Computed properties of FeGe4O4 (Ibam)

FeGe4O4 was derived from RuC4O4 (Ibam) by replacing Ru by Fe, then replacing C by Ge.

VASP relaxed the cell in r2SCAN+rVV10, with PBE PAW potentials (O, Fe, Ge_d), a 520 eV cutoff, Gaussian smearing of 0.1 eV.

Computing times, on virtual CPUs of a shared Intel Xeon server
Method | k-points | One run
r2SCAN+rVV10 (VASP) | 5×5×5 | not given
v2-sregTM (VASP) | 5×5×5 | not given
HSEsol (VASP) | 3×3×3 | not given
HSE06 (VASP) | 3×3×3 | not given
PBEsol+DMFT (w2dynamics) | 6×6×6 | 14 min on 8 CPUs
One run is the wall time to compute the 18-atom cell from scratch, at fixed geometry with those k-points, plus any analysis of its bands, orbitals and charges, which differs between methods. DMFT's k-points and times are for primitive cells, which can have fewer atoms, and one run covers its bands and all the iterations of its loop.

An atom moved by 1.1 Å as the cell relaxed, so its bonds may not be those that it was built with. A machine-learned potential finds that this structure, once disturbed, distorts and gains at least 112 meV per atom. The properties listed below are for a state with no moment on Fe. The density of states is a broadened average over interpolated bands, and can be 20% or more from the value at the Fermi level itself.

The crystal is orthorhombic (Ibam). Its primitive cell in POSCAR format:
FeGe4O4
1.0
0 0 6.3061
6.6228 0 0
-3.3114 6.6443 3.1531
Ge O Fe
8 8 2
Direct
0.3663 0.3456 0.2674
0.6337 0.6544 0.7326
0.1337 0.0781 0.7326
0.8663 0.9219 0.2674
0.604 0.1662 0.792
0.396 0.8338 0.208
0.896 0.3742 0.208
0.104 0.6258 0.792
0.0953 0.372 0.8094
0.9047 0.628 0.1906
0.4047 0.5626 0.1906
0.5953 0.4374 0.8094
0.2366 0.5277 0.5267
0.7634 0.4723 0.4733
0.2634 0.001 0.4733
0.7366 0.999 0.5267
0.5 0 0
0 0 0

Property | r2SCAN+rVV10
Formation energy (eV/atom) | −0.798
Volume per atom (Å³) | 15.42
Density of states within 0.4 eV of E_F (states/eV per atom) | 0.29

It has no band gap in r2SCAN+rVV10, and the states at the Fermi level are mainly Fe d. Dynamical mean-field theory (PBEsol+DMFT in w2dynamics; U = 7.2 eV and J = 0.82 eV on Fe d; a static U of 8 eV on O p) describes the paramagnet at 600 K. Such results depend on U and J, and some true Mott insulators stay metals. The paramagnet is a semimetal, or has a gap too narrow to survive at this temperature. It has no large unscreened d moment.